Ga4NAs2Bi (I-42m)

Ga4NAs2Bi was modelled from Ga4NAs2Sb (I-42m; itself made from GaAs by substitution) by replacing Sb by Bi.

How was it computed?
The geometry is from r2SCAN (500 eV cutoff) under symmetry constraints. Values from the hybrid HSE06, PBEsol and the machine-learned potential PET-OMat-S follow a separate relaxation.

Computing times, on virtual CPUs of a shared AMD EPYC server
Method | k-points | One run
r2SCAN | 9×9×9 | 2 min on 1 CPU
PBEsol | 9×9×9 | 73 s on 1 CPU
HSE06 | 9×9×9 | 50 s on 16 CPUs
PET-OMat-S | n/a | under 1 s on 1 CPU
One run is the wall time to compute the 8-atom cell from scratch, at fixed geometry with those k-points, plus any analysis of its bands, orbitals and charges, which differs between methods.

Spin-orbit coupling is left out of the properties listed below, though the crystal holds Bi. The density of states is a broadened average over interpolated bands, and can be 20% or more from the value at the Fermi level itself.

What does the calculation predict?
Property | r2SCAN | HSE06 | PBEsol | PET-OMat-S
Band gap (eV) | 0.07 | 0.37 | 0.00 | n/a
Formation energy (eV/atom) | −0.232 | −0.213 | −0.155 | −0.140
Volume per atom (Å³) | 20.91 | 20.92 | 20.76 | 21.78
Bulk modulus (GPa) | n/a | n/a | 76 | 66
Density of states at E_F (states/eV per atom) | n/a | n/a | 0.10 | n/a
Shear modulus (GPa) | n/a | n/a | 42 | 39
Debye temperature from elasticity (K) | n/a | n/a | 306 | 298
Highest phonon at Γ (cm⁻¹) | n/a | n/a | 519 | 485

The r2SCAN gap is so narrow that the bands may be crossed or inverted.

What is known of its stability?
At 0 K, PBEsol finds no imaginary vibration at the zone centre.

Where are the atoms?
data_Ga4NAs2Bi
_symmetry_space_group_name_H-M 'I-42m'
_symmetry_Int_Tables_number 121
_cell_length_a 5.582
_cell_length_b 5.582
_cell_length_c 10.738
_cell_angle_alpha 90
_cell_angle_beta 90
_cell_angle_gamma 90
loop_
_atom_site_label
_atom_site_fract_x
_atom_site_fract_y
_atom_site_fract_z
N1 0 0 0.5
Ga1 0.1971 0.1971 0.3829
As1 0 0.5 0.25
Bi1 0 0 0